Relaxed structures: SnSiO4

One point defect at a time was put into SnSiO4: O vacancy (site 2 of 4); O interstitial. The perfect cell has 24 atoms. Its lattice was held, and the atoms relaxed.

SnSiO4 (Pc), relaxed in PBEsol:
{"group": "Pc", "cell": {"a": 5.254, "b": 7.7, "c": 4.959, "beta": 92.13}, "sites": [["O", "2a", 0.2983, 0.1488, 0.4577], ["O", "2a", 0.4482, 0.4061, 0.9433], ["O", "2a", 0.8468, 0.2903, 0.4969], ["O", "2a", 0.9189, 0.0508, 0.1176], ["Si", "2a", 0.9933, 0.1114, 0.4245], ["Sn", "2a", 0.4944, 0.3521, 0.56]]}

A neutral O vacancy (site 2 of 4) in SnSiO4 (Pc), 24-atom cell, relaxed in r2SCAN (doubtful):
23
Lattice="-5.1452 0 4.7938 5.3743 0 5.0203 0 7.6585 0" pbc="T T T"
Si -0.128 0.893 0.197
O -0.603 0.053 1.5
Sn -2.616 4.817 2.487
O 1.568 6.555 2.526
O -0.747 5.334 2.675
Si -0.032 6.779 2.7
O -2.609 2.861 2.782
O 2.45 3.296 2.876
O -0.325 7.513 4.118
Sn -2.415 2.452 4.689
Sn 2.722 2.841 4.777
O -2.712 4.403 4.992
O -3.664 1.06 5.122
O 1.754 1.202 5.118
O 4.574 2.364 5.152
Si 0.247 0.683 5.408
O -0.733 1.997 5.539
O 2.373 4.566 5.582
Sn -2.479 5.048 6.851
O -0.652 5.634 7.078
Si 0.254 6.959 7.361
O 1.739 6.441 7.791
O -0.323 0.106 8.654

A neutral O vacancy (site 2 of 4) in SnSiO4 (Pc), 24-atom cell, relaxed in PBEsol:
23
Lattice="-5.1576 0 4.8633 5.3488 0 5.0519 0 7.7003 0" pbc="T T T"
Si -0.11 0.873 0.185
O -0.579 7.698 1.477
O 1.581 6.582 2.61
O -0.749 5.354 2.729
Si -0.03 6.81 2.729
O -2.669 2.927 2.845
O 2.442 3.275 2.917
O -0.35 7.588 4.126
Sn -2.465 2.516 4.759
Sn 2.702 2.829 4.826
O -2.781 4.445 5.122
O -3.652 1.053 5.182
O 1.734 1.194 5.219
O 4.558 2.351 5.215
Si 0.196 0.7 5.445
O -0.76 2.037 5.572
O 2.369 4.585 5.589
Sn -2.505 5.05 6.988
O -0.666 5.647 7.159
Si 0.214 7.005 7.408
Sn 2.726 4.867 7.517
O 1.729 6.512 7.799
O -0.345 0.114 8.719

A neutral O interstitial in SnSiO4 (Pc), 24-atom cell, relaxed in r2SCAN (doubtful):
25
Lattice="-5.1452 0 4.7938 5.3743 0 5.0203 0 7.6585 0" pbc="T T T"
Si -0.066 0.922 0.512
O -0.366 0.446 2.033
O -0.804 5.467 2.514
O 1.606 6.489 2.708
Si 0.034 6.785 2.916
O 2.387 3.135 3.08
Sn -2.5 2.39 4.155
O -0.296 7.207 4.441
O -3.03 4.34 4.469
O 4.865 7.346 4.587
O -0.746 2.143 4.891
Sn 2.664 2.786 5.031
O -3.61 1.154 5.096
O 4.551 2.288 5.161
O 1.642 1.158 5.263
O -1.988 4.895 5.332
Si 0.075 0.815 5.371
O 2.428 4.725 5.372
O -0.33 0.404 6.884
O 2.633 2.97 7.309
Sn -2.401 4.945 7.313
Sn 2.689 5.046 7.314
O -0.542 5.442 7.611
O 1.744 6.685 7.749
Si 0.137 6.878 7.894

A neutral O interstitial in SnSiO4 (Pc), 24-atom cell, relaxed in PBEsol:
25
Lattice="-5.1576 0 4.8633 5.3488 0 5.0519 0 7.7003 0" pbc="T T T"
Si -0.075 0.927 0.497
O -0.376 0.425 2.017
O -0.795 5.477 2.546
O 1.614 6.536 2.745
Si 0.028 6.821 2.93
O 2.353 3.163 3.137
Sn -2.524 2.4 4.211
O -3.022 4.367 4.545
O -0.324 7.261 4.453
O 4.823 7.411 4.571
O -0.756 2.166 4.938
Sn 2.632 2.816 5.095
O -3.618 1.152 5.17
O 4.527 2.318 5.215
O 1.634 1.162 5.312
Si 0.056 0.818 5.404
O -2.005 4.911 5.423
O 2.389 4.754 5.451
O -0.36 0.387 6.917
O 2.574 2.988 7.391
Sn -2.428 4.966 7.41
Sn 2.659 5.067 7.399
O -0.558 5.459 7.697
O 1.726 6.724 7.833
Si 0.108 6.917 7.955
